Relaxed structures from a DFT study of P on As's site in As2Se3 (C2/m)

They can include metastable forms and reference structures, such as a clean host or a free molecule. Learned potentials proposed many of the starting structures, and made any amorphous part.

A periodic cell (As19PSe30), relaxed in r2SCAN+rVV10:
50
Lattice="-0.8078 0 9.4708 6.8407 -9.333 0.0162 6.8407 9.333 0.0162" pbc="T T T"
Se 5.022 -5.612 0.33
Se 5.031 -1.866 0.309
Se 11.84 0.008 0.322
Se 5.034 1.875 0.311
Se 5.021 5.616 0.325
As 9.533 -3.737 1.332
As 2.704 -1.863 1.289
As 9.508 0.004 1.326
As 2.702 1.871 1.288
As 9.533 3.743 1.327
Se 7.101 -7.558 2.73
Se 7.058 0.004 2.726
Se 7.076 3.773 2.75
Se 7.1 7.565 2.727
Se 7.082 -3.768 2.756
Se 3.454 -3.72 3.201
Se 10.272 -1.861 3.21
Se 3.374 0 3.231
Se 10.268 1.87 3.206
Se 3.462 3.725 3.202
P 1.209 0.003 3.955
As 8.088 -5.631 4.109
As 8.044 -1.869 4.086
As 8.039 1.876 4.083
As 8.077 5.636 4.101
As 4.825 -5.608 5.419
As 4.831 -1.856 5.423
As 11.672 0.006 5.431
As 4.831 1.863 5.422
As 4.82 5.613 5.41
Se 9.419 -3.738 6.29
Se 2.603 -1.868 6.306
Se 9.437 0.003 6.298
Se 2.603 1.874 6.301
Se 9.42 3.746 6.29
Se 5.802 -7.466 6.784
Se 5.794 -3.741 6.774
Se 5.814 0.002 6.785
Se 5.788 3.748 6.774
Se 5.793 7.472 6.779
As 3.342 -3.727 8.162
As 10.179 -1.862 8.203
As 3.366 0.004 8.171
As 10.181 1.872 8.193
As 3.342 3.725 8.165
Se 7.853 -5.608 9.186
Se 7.844 -1.88 9.194
Se 1.028 0.004 9.159
Se 7.848 1.88 9.191
Se 7.855 5.614 9.182

A periodic cell (As19PSe30, charge -2), relaxed in r2SCAN+rVV10 with forces of up to 0.12 eV/Å left:
50
Lattice="-0.8078 0 9.4708 6.8407 -9.333 0.0162 6.8407 9.333 0.0162" pbc="T T T"
Se 11.901 0.003 0.221
Se 5.039 -5.516 0.349
Se 4.997 -1.866 0.306
Se 4.995 1.871 0.306
Se 5.04 5.522 0.35
As 9.586 -3.766 1.241
As 9.585 3.77 1.241
As 9.599 0.002 1.351
As 2.74 -1.725 1.5
As 2.738 1.729 1.501
Se 7.22 0.001 2.737
Se 7.006 -7.533 2.787
Se 7.012 7.536 2.789
Se 7.115 -3.742 2.853
Se 7.115 3.747 2.853
Se 3.53 0.003 3.06
Se 10.418 -1.872 3.213
Se 10.416 1.874 3.219
Se 3.467 -3.676 3.271
Se 3.464 3.677 3.275
As 8.201 -1.864 4.131
As 8.196 1.868 4.131
As 8.089 -5.599 4.194
P 0.508 0.002 4.182
As 8.095 5.603 4.198
As 11.967 0.001 5.164
As 4.781 -5.58 5.344
As 4.786 5.581 5.346
As 4.726 -1.852 5.448
As 4.722 1.854 5.447
Se 9.383 -3.721 6.227
Se 9.379 3.727 6.229
Se 2.503 -1.85 6.354
Se 2.501 1.854 6.358
Se 9.209 0 6.535
Se 5.792 -7.463 6.669
Se 5.767 -3.724 6.728
Se 5.768 3.726 6.727
Se 5.797 7.465 6.671
Se 5.698 0.002 6.827
As 10.129 -1.75 8.052
As 10.127 1.751 8.053
As 3.271 0.001 8.197
As 3.298 -3.703 8.253
As 3.296 3.705 8.253
Se 7.843 -5.526 9.177
Se 7.884 -1.868 9.25
Se 7.882 1.869 9.249
Se 7.842 5.528 9.18
Se 0.978 0 9.256

A periodic cell (As19PSe30, charge -4), relaxed in r2SCAN+rVV10:
50
Lattice="-0.8078 0 9.4708 6.8407 -9.333 0.0162 6.8407 9.333 0.0162" pbc="T T T"
Se 4.975 -1.865 0.319
Se 11.928 0.016 0.269
Se 4.995 1.857 0.323
Se 5.029 -5.509 0.371
Se 5.057 5.515 0.363
As 9.593 -3.728 1.233
As 9.555 3.723 1.247
As 9.668 -0.008 1.353
As 2.728 1.753 1.527
As 2.669 -1.721 1.568
Se 7.001 -7.504 2.793
Se 7.067 -3.625 2.757
Se 7.184 -0.038 2.755
Se 7.051 3.555 2.752
Se 6.999 7.68 2.793
Se 3.56 0.009 3.066
Se 10.41 -1.875 3.202
Se 10.39 1.858 3.203
Se 3.315 -3.714 3.317
Se 3.39 3.71 3.309
As 7.865 5.482 4.005
As 7.951 -5.515 4.059
As 8.167 -1.882 4.072
As 8.142 1.811 4.067
P 0.615 0.066 4.18
As 12.115 0.035 5.219
As 4.676 -1.877 5.445
As 4.692 1.857 5.45
As 4.868 -5.521 5.474
As 4.95 5.546 5.493
Se 9.518 -3.703 6.246
Se 9.449 3.709 6.245
Se 2.452 -1.865 6.356
Se 2.465 1.873 6.364
Se 9.275 -0.002 6.508
Se 5.848 -7.498 6.732
Se 5.692 -0.01 6.732
Se 5.87 7.535 6.728
Se 5.784 -3.602 6.765
Se 5.813 3.574 6.768
As 10.185 -1.741 8.015
As 10.151 1.76 8.014
As 3.227 -0.023 8.182
As 3.293 -3.692 8.294
As 3.326 3.689 8.268
Se 7.856 -5.518 9.162
Se 7.915 -1.876 9.214
Se 7.891 1.856 9.222
Se 7.824 5.515 9.186
Se 0.963 0.009 9.268

A periodic cell (As19PSe30, charge -3, net moment 1 μB), relaxed in r2SCAN+rVV10:
50
Lattice="-0.8078 0 9.4708 6.8407 -9.333 0.0162 6.8407 9.333 0.0162" pbc="T T T"
Se 4.991 -1.868 0.311
Se 11.914 0.013 0.261
Se 5.007 1.864 0.316
Se 5.026 -5.512 0.363
Se 5.05 5.516 0.36
As 9.591 -3.748 1.248
As 9.562 3.746 1.253
As 9.639 -0.008 1.358
As 2.713 -1.713 1.53
As 2.755 1.739 1.507
Se 7.19 -0.027 2.739
Se 6.999 -7.507 2.791
Se 7.088 -3.697 2.804
Se 7.071 3.655 2.801
Se 6.995 7.62 2.778
Se 3.558 0.008 3.066
Se 10.405 -1.873 3.211
Se 10.391 1.864 3.215
Se 3.387 -3.69 3.302
Se 3.438 3.689 3.302
As 8.022 -5.572 4.119
As 8.17 -1.874 4.089
As 8.153 1.829 4.086
As 7.97 5.548 4.09
P 0.568 0.037 4.176
As 12.052 0.02 5.197
As 4.805 -5.558 5.407
As 4.7 -1.868 5.447
As 4.862 5.572 5.421
As 4.712 1.857 5.451
Se 9.452 -3.701 6.249
Se 9.401 3.706 6.249
Se 2.475 -1.856 6.354
Se 2.488 1.863 6.359
Se 9.244 -0.002 6.52
Se 5.823 -7.474 6.701
Se 5.772 -3.673 6.738
Se 5.798 3.66 6.741
Se 5.845 7.508 6.705
Se 5.699 -0.011 6.778
As 10.16 -1.738 8.036
As 10.129 1.754 8.033
As 3.254 -0.015 8.172
As 3.298 -3.704 8.274
As 3.325 3.704 8.259
Se 7.862 -5.52 9.169
Se 7.902 -1.878 9.235
Se 7.882 1.865 9.237
Se 7.835 5.522 9.187
Se 0.977 0.007 9.258

A periodic cell (As19PSe30), relaxed in r2SCAN+rVV10:
50
Lattice="-0.8078 0 9.4708 6.8407 -9.333 0.0162 6.8407 9.333 0.0162" pbc="T T T"
Se 5.004 -1.782 0.247
Se 5.003 1.779 0.24
Se 5.019 -5.575 0.318
Se 11.868 -0.001 0.33
Se 5.025 5.578 0.319
As 9.549 -3.749 1.329
As 2.695 -1.857 1.29
As 9.537 0.001 1.335
As 2.691 1.858 1.288
As 9.542 3.751 1.331
Se 7.079 -7.466 2.703
Se 7.079 -3.738 2.736
Se 7.079 -0.003 2.725
Se 7.073 3.738 2.734
Se 7.071 7.465 2.706
Se 3.47 -3.721 3.181
Se 10.288 -1.876 3.225
Se 3.44 -0.002 3.196
Se 10.285 1.875 3.224
Se 3.473 3.718 3.184
As 1.2 -0.003 4.045
As 8.078 -5.618 4.074
As 8.05 -1.872 4.09
As 8.046 1.87 4.086
As 8.076 5.619 4.073
As 4.827 -5.59 5.413
As 11.66 0 5.434
As 4.82 5.589 5.409
As 4.815 -1.839 5.466
As 4.818 1.837 5.466
Se 9.424 -3.74 6.295
Se 2.576 -1.84 6.313
Se 9.432 0.001 6.32
Se 2.579 1.838 6.318
Se 9.428 3.74 6.298
Se 5.799 -7.458 6.769
Se 5.787 -3.73 6.788
Se 5.788 3.729 6.784
Se 5.798 7.457 6.764
Se 5.77 -0.003 6.864
As 3.317 -3.724 8.138
As 3.322 3.719 8.135
As 10.193 -1.874 8.203
P 3.356 -0.002 8.216
As 10.191 1.869 8.202
Se 1.1 0.002 9.113
Se 7.854 -5.603 9.185
Se 7.87 -1.874 9.197
Se 7.868 1.868 9.196
Se 7.85 5.601 9.185

A periodic cell (As19PSe30, charge +2), relaxed in r2SCAN+rVV10:
50
Lattice="-0.8078 0 9.4708 6.8407 -9.333 0.0162 6.8407 9.333 0.0162" pbc="T T T"
Se 5.019 -1.72 0.216
Se 5.018 1.712 0.216
Se 5.039 -5.572 0.339
Se 5.044 5.567 0.344
Se 11.863 -0.002 0.35
As 2.695 -1.858 1.28
As 2.691 1.854 1.284
As 9.559 -3.737 1.363
As 9.551 0.002 1.397
As 9.555 3.731 1.352
Se 7.038 -7.458 2.594
Se 7.043 7.458 2.591
Se 7.044 -3.716 2.709
Se 7.091 -0.004 2.746
Se 7.038 3.717 2.703
Se 3.412 -3.682 3.201
Se 3.376 0.002 3.199
Se 3.414 3.679 3.218
Se 10.284 -1.878 3.289
Se 10.28 1.886 3.283
As 7.978 -5.631 4.027
As 1.108 -0.002 3.955
As 7.981 5.627 4.024
As 8.029 -1.888 4.119
As 8.023 1.888 4.109
As 4.865 -5.615 5.453
As 4.833 -1.863 5.47
As 11.692 0.001 5.502
As 4.829 1.862 5.475
As 4.864 5.613 5.454
Se 9.455 -3.772 6.337
Se 9.455 3.768 6.338
Se 2.606 -1.767 6.398
Se 9.459 -0.004 6.383
Se 2.603 1.749 6.416
Se 5.817 -7.454 6.84
Se 5.811 -3.717 6.814
Se 5.814 3.71 6.814
Se 5.817 7.455 6.836
Se 5.641 -0.004 6.958
As 3.354 -3.743 8.18
As 10.2 -1.857 8.227
P 3.324 0.002 8.166
As 10.199 1.853 8.222
As 3.358 3.745 8.184
Se 1.102 0.004 9.068
Se 7.865 -5.561 9.217
Se 7.879 1.845 9.242
Se 7.862 5.567 9.208
Se 7.885 -1.85 9.251

A periodic cell (As19PSe30, charge -2), relaxed in r2SCAN+rVV10:
50
Lattice="-0.8078 0 9.4708 6.8407 -9.333 0.0162 6.8407 9.333 0.0162" pbc="T T T"
Se 5.042 -5.549 0.221
Se 5.028 -1.765 0.171
Se 5.045 1.719 0.164
Se 5.066 5.547 0.225
Se 11.937 0 0.251
As 9.53 -3.757 1.332
As 2.59 -1.857 1.312
As 9.501 -0.008 1.327
As 2.609 1.845 1.32
As 9.471 3.742 1.379
Se 7.095 -7.445 2.842
Se 7.127 -3.748 2.796
Se 7.102 -0.024 2.79
Se 7.113 3.712 2.809
Se 7.101 7.45 2.882
Se 3.498 -3.74 3.177
Se 3.45 -0.003 3.205
Se 3.504 3.72 3.185
Se 10.318 -1.886 3.257
Se 10.303 1.859 3.257
As 8.138 -5.637 4.236
As 8.067 -1.89 4.168
As 1.246 0.002 4.215
As 8.04 1.87 4.164
As 8.179 5.667 4.313
As 4.78 -5.613 5.263
As 4.738 -1.86 5.266
As 11.608 -0.007 5.289
As 4.729 1.83 5.27
As 4.793 5.583 5.266
Se 2.484 -1.879 6.189
Se 2.514 1.863 6.24
Se 9.411 -3.741 6.306
Se 9.426 -0.015 6.323
Se 9.389 3.716 6.294
Se 5.725 -0.032 6.642
Se 5.77 -7.454 6.656
Se 5.728 -3.724 6.655
Se 5.746 3.697 6.657
Se 5.784 7.441 6.654
As 3.326 -3.776 8.079
As 3.349 3.731 8.06
As 10.267 -1.867 8.172
As 10.253 1.854 8.196
P 3.462 -0.011 8.307
Se 7.835 -5.607 9.236
Se 7.858 -1.856 9.249
Se 1.024 -0.006 9.22
Se 7.842 1.818 9.257
Se 7.801 5.587 9.261

A periodic cell (As19PSe30, charge -4), relaxed in r2SCAN+rVV10:
50
Lattice="-0.8078 0 9.4708 6.8407 -9.333 0.0162 6.8407 9.333 0.0162" pbc="T T T"
Se 5.089 -5.597 0.323
Se 11.913 -0.049 0.292
Se 5.11 1.858 0.271
Se 5.097 5.594 0.281
Se 4.978 -1.743 0.496
As 2.633 -1.844 1.232
As 9.622 0.016 1.217
As 9.714 -3.886 1.446
As 9.395 3.753 1.467
As 2.492 1.994 1.601
Se 6.79 7.467 2.327
Se 6.971 -7.184 2.605
Se 7.102 3.515 2.602
Se 7.035 -3.599 2.779
Se 7.122 -0.052 2.794
Se 3.6 3.702 3.042
Se 10.345 1.931 3.229
Se 3.231 -3.613 3.273
Se 10.363 -1.887 3.328
Se 3.042 -0.031 3.381
P 0.949 -0.659 4.011
As 8.058 1.88 4.04
As 7.574 -5.533 4.199
As 8.089 -1.85 4.168
As 7.914 6.331 4.2
As 5.236 -5.542 5.18
As 11.606 0.022 5.333
As 4.66 5.606 5.341
As 4.784 -1.882 5.449
As 4.763 1.83 5.421
Se 9.346 -3.746 6.337
Se 9.433 0.072 6.279
Se 2.546 1.862 6.352
Se 2.64 -1.904 6.455
Se 9.33 3.797 6.508
Se 5.856 -7.397 6.643
Se 5.761 7.442 6.647
Se 5.895 -3.745 6.735
Se 5.829 0.013 6.722
Se 5.777 3.675 6.657
As 3.334 -3.893 8.148
As 10.185 2.085 8.082
As 10.198 -1.876 8.201
As 3.37 3.568 8.167
As 3.358 0.041 8.338
Se 0.993 -0.015 9.097
Se 7.914 -5.581 9.233
Se 7.915 -1.793 9.167
Se 7.916 1.864 9.222
Se 7.846 5.593 9.194

A periodic cell (As19PSe30, charge -2), relaxed in r2SCAN+rVV10:
50
Lattice="-0.8078 0 9.4708 6.8407 -9.333 0.0162 6.8407 9.333 0.0162" pbc="T T T"
Se 11.922 0.04 0.32
Se 5.073 5.586 0.322
Se 5.053 -5.58 0.378
Se 5.029 1.866 0.39
Se 4.98 -1.848 0.454
As 9.609 -3.733 1.301
As 2.657 -1.874 1.288
As 9.617 0.015 1.308
As 2.451 1.858 1.387
As 9.329 3.766 1.426
Se 6.799 7.495 2.322
Se 6.963 -7.251 2.543
Se 7.011 3.547 2.591
Se 7.07 -3.638 2.674
Se 7.088 -0.073 2.682
Se 3.203 -3.604 3.235
Se 3.35 3.696 3.233
Se 10.319 -1.868 3.268
Se 3.085 -0.086 3.256
Se 10.22 1.915 3.267
As 7.879 -5.597 3.979
P 0.988 -0.636 3.981
As 7.91 1.873 4.008
As 8.034 -1.863 4.066
As 7.898 6.349 4.196
As 4.874 -5.557 5.436
As 11.649 0.037 5.372
As 4.798 5.575 5.366
As 4.862 -1.857 5.532
As 4.884 1.844 5.459
Se 9.458 -3.74 6.339
Se 9.468 0.015 6.329
Se 2.645 1.853 6.331
Se 9.483 3.787 6.348
Se 2.681 -1.858 6.463
Se 5.856 -7.422 6.705
Se 5.863 3.709 6.722
Se 5.788 7.466 6.704
Se 5.868 -3.743 6.817
Se 5.87 0.029 6.828
As 10.219 -1.853 8.123
As 10.247 1.976 8.242
As 3.391 3.643 8.213
As 3.364 -3.791 8.266
As 3.354 0.085 8.288
Se 0.981 0.053 9.1
Se 7.83 5.564 9.13
Se 7.908 -5.562 9.155
Se 7.921 -1.852 9.185
Se 7.921 1.855 9.187

A periodic cell (As39PSe60, charge -3, net moment 1 μB), relaxed in r2SCAN+rVV10:
100
Lattice="-13.6814 0 -0.0324 -6.0329 9.333 -9.487 -6.0329 -9.333 -9.487" pbc="T T T"
Se -13.87 0.029 -18.653
As -16.247 0.027 -17.717
Se -11.916 -1.515 -16.272
Se -18.672 0.012 -16.331
Se -11.891 1.963 -16.174
Se -15.46 -1.826 -15.865
Se -22.202 0.016 -15.933
Se -15.464 1.862 -15.878
As -17.691 -1.835 -14.92
As -17.684 1.877 -14.92
P -11.436 0.12 -14.798
As -10.802 3.753 -14.794
As -10.891 -3.988 -14.739
As -13.645 0.049 -13.849
As -14.117 -3.694 -13.672
As -20.982 -1.856 -13.591
As -20.96 1.869 -13.579
As -14.142 3.746 -13.63
Se -16.377 3.683 -12.751
Se -16.34 -3.659 -12.744
Se -9.497 -5.606 -12.622
Se -9.515 -1.834 -12.607
Se -9.49 1.866 -12.584
Se -9.444 5.592 -12.627
Se -16.486 0.021 -12.503
Se -13.117 -5.564 -12.305
Se -19.946 -3.693 -12.257
Se -13.055 -1.82 -12.319
Se -13.077 1.893 -12.275
Se -19.986 -0.007 -12.184
Se -19.909 3.693 -12.224
Se -13.146 5.589 -12.248
As -15.616 -1.726 -10.988
As -15.655 1.773 -10.956
As -8.68 -7.445 -10.811
As -15.579 -5.589 -10.768
As -8.738 -3.693 -10.795
As -8.706 -0.011 -10.797
As -8.714 3.702 -10.763
As -8.678 7.491 -10.773
As -15.615 5.621 -10.675
Se -11.051 -7.436 -9.871
Se -11.035 7.471 -9.87
Se -17.893 -5.529 -9.847
Se -11.071 -3.708 -9.835
Se -17.873 -1.876 -9.77
Se -11.079 0.008 -9.787
Se -11.048 3.73 -9.828
Se -17.954 5.522 -9.766
Se -17.898 1.849 -9.744
Se -14.694 7.485 -9.252
Se -14.684 -7.473 -9.234
Se -14.679 -3.822 -9.194
Se -14.676 0.017 -9.238
Se -7.851 -5.588 -9.143
Se -7.861 -1.875 -9.142
Se -7.853 1.865 -9.121
Se -14.698 3.855 -9.146
Se -7.844 5.617 -9.098
As -16.99 -3.756 -8.272
As -10.182 -5.606 -8.205
As -10.223 -1.852 -8.18
As -16.951 -0.012 -8.188
As -10.209 1.871 -8.18
As -17.025 3.765 -8.214
As -10.169 5.635 -8.186
As -16.946 -7.568 -8.022
As -17.168 7.636 -7.9
Se -12.667 -5.613 -6.763
Se -5.779 -3.759 -6.685
Se -12.636 -1.855 -6.725
Se -5.762 -0.091 -6.72
Se -12.634 1.894 -6.706
Se -5.787 3.624 -6.687
Se -12.67 5.645 -6.742
Se -16.214 -5.65 -6.253
Se -9.42 -3.746 -6.33
Se -16.177 -1.904 -6.291
Se -9.399 0.005 -6.342
Se -16.212 1.839 -6.266
Se -9.418 3.775 -6.327
Se -16.347 5.617 -6.203
As -11.64 -3.733 -5.382
As -4.781 1.753 -5.366
As -11.632 3.761 -5.35
As -4.725 -1.921 -5.348
As -11.585 0.025 -5.31
As -8.117 1.886 -4.161
As -14.862 -3.754 -4.098
As -8.11 -1.869 -4.12
As -14.871 -0.008 -4.126
As -14.939 3.772 -4.13
Se -10.355 -1.863 -3.252
Se -10.356 1.896 -3.294
Se -3.414 -0.015 -3.135
Se -7.096 0.017 -2.8
Se -13.883 1.844 -2.761
Se -13.858 -1.891 -2.743
As -9.568 -0.059 -1.256
Se -11.875 0.009 -0.259

A periodic cell (As39PSe60), relaxed in r2SCAN+rVV10:
100
Lattice="-13.6814 0 -0.0324 -6.0329 9.333 -9.487 -6.0329 -9.333 -9.487" pbc="T T T"
Se -13.886 -0.001 -18.667
As -16.225 0.004 -17.685
Se -18.686 0.001 -16.253
Se -11.819 -1.781 -16.231
Se -11.818 1.782 -16.231
Se -15.44 -1.861 -15.815
Se -22.358 -0.001 -15.806
Se -15.439 1.86 -15.814
P -10.84 0.001 -15.001
As -10.805 -3.7 -14.854
As -17.675 -1.867 -14.887
As -17.674 1.869 -14.887
As -10.804 3.703 -14.853
As -14.093 -3.729 -13.604
As -20.933 -1.864 -13.601
As -14.071 -0.002 -13.602
As -20.933 1.861 -13.601
As -14.093 3.726 -13.603
Se -9.497 -5.589 -12.676
Se -16.33 -3.733 -12.676
Se -16.315 0 -12.681
Se -16.331 3.732 -12.676
Se -9.499 5.588 -12.678
Se -9.486 -1.856 -12.642
Se -9.486 1.853 -12.641
Se -19.916 -3.739 -12.253
Se -19.917 3.736 -12.254
Se -13.083 -5.598 -12.241
Se -13.077 -1.871 -12.231
Se -19.912 -0.001 -12.236
Se -13.078 1.868 -12.231
Se -13.083 5.596 -12.241
As -8.715 -7.466 -10.798
As -15.543 -5.598 -10.819
As -8.71 -3.715 -10.813
As -15.542 -1.866 -10.815
As -8.696 -0.005 -10.787
As -15.543 1.859 -10.815
As -8.712 3.709 -10.814
As -15.544 5.59 -10.82
As -8.715 7.459 -10.798
Se -11.055 -7.462 -9.825
Se -17.889 -5.601 -9.844
Se -11.041 -3.728 -9.824
Se -17.885 -1.87 -9.833
Se -11.037 -0.001 -9.818
Se -17.887 1.869 -9.833
Se -11.042 3.727 -9.824
Se -17.888 5.599 -9.845
Se -11.055 7.462 -9.825
Se -14.676 -7.47 -9.189
Se -7.844 -5.616 -9.166
Se -14.682 -3.736 -9.182
Se -7.838 -1.875 -9.157
Se -14.681 0.001 -9.181
Se -7.839 1.875 -9.158
Se -14.683 3.737 -9.182
Se -7.845 5.616 -9.165
Se -14.677 7.47 -9.189
As -17.015 -7.465 -8.233
As -10.174 -5.598 -8.194
As -17.023 -3.733 -8.201
As -10.178 -1.864 -8.186
As -17.026 0.004 -8.204
As -10.179 1.871 -8.185
As -17.023 3.739 -8.201
As -10.175 5.605 -8.194
As -17.015 7.471 -8.234
Se -12.651 -5.599 -6.767
Se -12.645 -1.867 -6.77
Se -12.647 1.869 -6.769
Se -12.652 5.601 -6.767
Se -5.799 -3.766 -6.735
Se -5.8 0.001 -6.746
Se -5.8 3.768 -6.736
Se -16.233 -5.617 -6.343
Se -9.397 -3.739 -6.325
Se -16.237 -1.872 -6.344
Se -9.395 0 -6.323
Se -16.238 1.873 -6.344
Se -9.398 3.739 -6.325
Se -16.234 5.617 -6.343
As -11.637 -3.735 -5.403
As -4.789 -1.875 -5.38
As -11.635 0.001 -5.402
As -4.79 1.878 -5.38
As -11.638 3.738 -5.403
As -14.905 -3.741 -4.14
As -8.057 -1.873 -4.129
As -14.909 -0.002 -4.141
As -8.057 1.87 -4.129
As -14.903 3.738 -4.14
Se -10.292 -1.866 -3.198
Se -3.466 0 -3.192
Se -10.292 1.866 -3.198
Se -13.903 -1.871 -2.772
Se -7.05 -0.001 -2.761
Se -13.902 1.868 -2.772
As -9.506 -0.003 -1.345
Se -11.849 0 -0.371

A periodic cell (As39PSe60, charge -2), relaxed in r2SCAN+rVV10:
100
Lattice="-13.6814 0 -0.0324 -6.0329 9.333 -9.487 -6.0329 -9.333 -9.487" pbc="T T T"
Se -13.944 0.022 -18.698
As -16.26 0.014 -17.714
Se -12.059 -1.809 -16.608
Se -11.902 2.062 -16.39
Se -18.734 0.003 -16.237
Se -15.479 -1.852 -15.846
Se -22.549 -0.12 -15.817
Se -15.473 1.855 -15.828
As -17.694 -1.856 -14.868
P -10.943 -0.659 -14.941
As -17.71 1.864 -14.89
As -10.966 3.717 -14.94
As -10.918 -3.03 -14.816
As -14.104 -3.739 -13.625
As -14.069 0.015 -13.628
As -20.962 1.844 -13.606
As -14.092 3.728 -13.591
As -20.876 -1.856 -13.507
Se -9.508 -5.512 -12.653
Se -16.326 -3.706 -12.677
Se -16.299 -0.011 -12.683
Se -16.337 3.707 -12.671
Se -9.535 5.578 -12.669
Se -9.502 1.803 -12.629
Se -9.379 -1.852 -12.464
Se -13.076 -5.582 -12.257
Se -13.077 -1.865 -12.265
Se -19.969 3.704 -12.299
Se -13.132 5.616 -12.252
Se -19.887 -3.756 -12.201
Se -19.884 0.035 -12.191
Se -13.072 1.862 -12.246
As -15.568 -1.861 -10.854
As -8.776 -7.414 -10.835
As -8.776 3.687 -10.834
As -15.613 5.529 -10.777
As -8.758 7.468 -10.837
As -15.534 -5.642 -10.731
As -8.683 -3.731 -10.749
As -8.668 0.021 -10.72
As -15.529 1.912 -10.727
Se -11.095 -7.441 -9.859
Se -17.981 5.541 -9.885
Se -11.1 7.472 -9.851
Se -17.898 -5.565 -9.832
Se -11.035 -3.699 -9.822
Se -17.865 -1.862 -9.839
Se -11.029 -0.012 -9.807
Se -17.893 1.84 -9.826
Se -11.086 3.72 -9.846
Se -14.706 -7.498 -9.207
Se -14.676 -3.749 -9.152
Se -14.677 0.024 -9.153
Se -14.699 3.779 -9.205
Se -7.901 5.614 -9.196
Se -14.764 7.479 -9.166
Se -7.876 -5.641 -9.135
Se -7.825 -1.863 -9.077
Se -7.864 1.916 -9.125
As -17.088 7.465 -8.281
As -10.203 -5.597 -8.194
As -17.007 -3.743 -8.192
As -10.167 -1.859 -8.158
As -17.015 0.025 -8.199
As -10.205 1.883 -8.18
As -10.213 5.619 -8.218
As -17.308 -7.481 -8.114
As -17.288 3.768 -8.094
Se -5.856 3.567 -6.863
Se -5.813 -3.657 -6.761
Se -5.81 -0.062 -6.758
Se -12.672 -5.602 -6.74
Se -12.635 -1.858 -6.7
Se -12.658 1.886 -6.737
Se -12.689 5.614 -6.745
Se -16.423 5.731 -6.362
Se -16.313 -5.635 -6.313
Se -9.407 -3.757 -6.321
Se -16.233 -1.866 -6.303
Se -9.403 0.03 -6.314
Se -16.313 1.914 -6.312
Se -9.427 3.765 -6.332
As -4.825 -1.863 -5.374
As -4.929 1.889 -5.441
As -11.665 3.755 -5.395
As -11.622 -3.723 -5.333
As -11.617 0.001 -5.327
As -14.98 -3.742 -4.188
As -14.974 0.019 -4.183
As -8.129 -1.863 -4.15
As -8.06 1.879 -4.111
As -14.932 3.767 -4.131
Se -10.374 -1.861 -3.286
Se -3.502 0.031 -3.193
Se -10.304 1.906 -3.192
Se -13.959 -1.864 -2.813
Se -7.097 -0.011 -2.767
Se -13.939 1.906 -2.806
As -9.576 0.079 -1.286
Se -11.951 0.072 -0.406

A periodic cell (As39PSe60, charge -4), relaxed in r2SCAN+rVV10:
100
Lattice="-13.6814 0 -0.0324 -6.0329 9.333 -9.487 -6.0329 -9.333 -9.487" pbc="T T T"
Se -13.937 0.013 -18.652
As -16.254 0.021 -17.691
Se -12.03 -1.79 -16.552
Se -11.914 2.072 -16.268
Se -18.72 0.032 -16.181
Se -15.468 -1.837 -15.837
Se -15.447 1.864 -15.84
Se -22.527 -0.082 -15.696
P -10.915 -0.662 -14.861
As -17.681 1.872 -14.874
As -10.867 -3.034 -14.791
As -17.654 -1.86 -14.792
As -11.351 3.748 -14.688
As -13.723 3.723 -13.771
As -14.137 -3.72 -13.645
As -14.078 0.022 -13.637
As -20.853 -1.853 -13.478
As -20.962 1.844 -13.536
Se -16.374 -3.696 -12.763
Se -16.313 0.03 -12.735
Se -9.496 -5.509 -12.599
Se -9.509 1.81 -12.574
Se -9.56 5.566 -12.605
Se -16.528 3.701 -12.468
Se -9.349 -1.852 -12.422
Se -13.119 -5.574 -12.289
Se -13.095 -1.858 -12.276
Se -13.147 5.606 -12.264
Se -19.862 -3.76 -12.2
Se -19.86 0.049 -12.156
Se -13.073 1.862 -12.245
Se -20.016 3.699 -12.207
As -15.644 2.012 -10.861
As -15.709 5.426 -10.886
As -8.742 -7.405 -10.8
As -8.767 3.68 -10.811
As -8.764 7.456 -10.794
As -15.558 -5.657 -10.7
As -8.641 -3.744 -10.72
As -15.565 -1.847 -10.74
As -8.661 0.026 -10.672
Se -11.072 -7.427 -9.858
Se -11.005 -3.699 -9.817
Se -17.869 -1.814 -9.793
Se -11.023 -0.026 -9.792
Se -11.116 3.715 -9.799
Se -18.022 5.561 -9.751
Se -11.101 7.476 -9.841
Se -17.89 -5.561 -9.7
Se -17.923 1.835 -9.714
Se -14.649 -7.479 -9.277
Se -14.639 -3.768 -9.205
Se -14.667 -0.079 -9.15
Se -14.735 3.784 -9.24
Se -7.834 -5.647 -9.114
Se -7.869 1.924 -9.071
Se -7.914 5.611 -9.143
Se -14.753 7.58 -9.141
Se -7.809 -1.85 -9.032
As -17.093 7.525 -8.324
As -10.197 -5.605 -8.162
As -17.009 -0.008 -8.241
As -10.239 5.606 -8.186
As -10.155 -1.872 -8.14
As -10.229 1.9 -8.149
As -16.927 -3.896 -7.997
As -17.241 3.799 -8.014
As -17.247 -7.383 -7.846
Se -12.613 -5.599 -6.766
Se -5.822 3.568 -6.764
Se -5.803 -3.653 -6.691
Se -12.627 -1.88 -6.669
Se -5.773 -0.075 -6.682
Se -12.648 1.882 -6.681
Se -12.679 5.622 -6.668
Se -16.14 -5.665 -6.42
Se -9.378 -3.773 -6.316
Se -9.398 0.024 -6.29
Se -9.424 3.767 -6.342
Se -16.355 5.749 -6.296
Se -16.193 -1.901 -6.17
Se -16.243 1.915 -6.229
As -4.868 1.877 -5.373
As -11.59 -3.713 -5.32
As -4.791 -1.866 -5.282
As -11.6 0.003 -5.272
As -11.63 3.763 -5.306
As -15.019 -3.728 -4.153
As -8.148 -1.877 -4.188
As -14.994 0.006 -4.193
As -14.949 3.76 -4.159
As -8.108 1.871 -4.135
Se -10.394 -1.889 -3.33
Se -3.498 0.028 -3.154
Se -10.357 1.896 -3.245
Se -13.956 -1.892 -2.814
Se -7.116 -0.024 -2.812
Se -13.934 1.91 -2.826
As -9.571 0.052 -1.226
Se -11.936 -0.008 -0.405
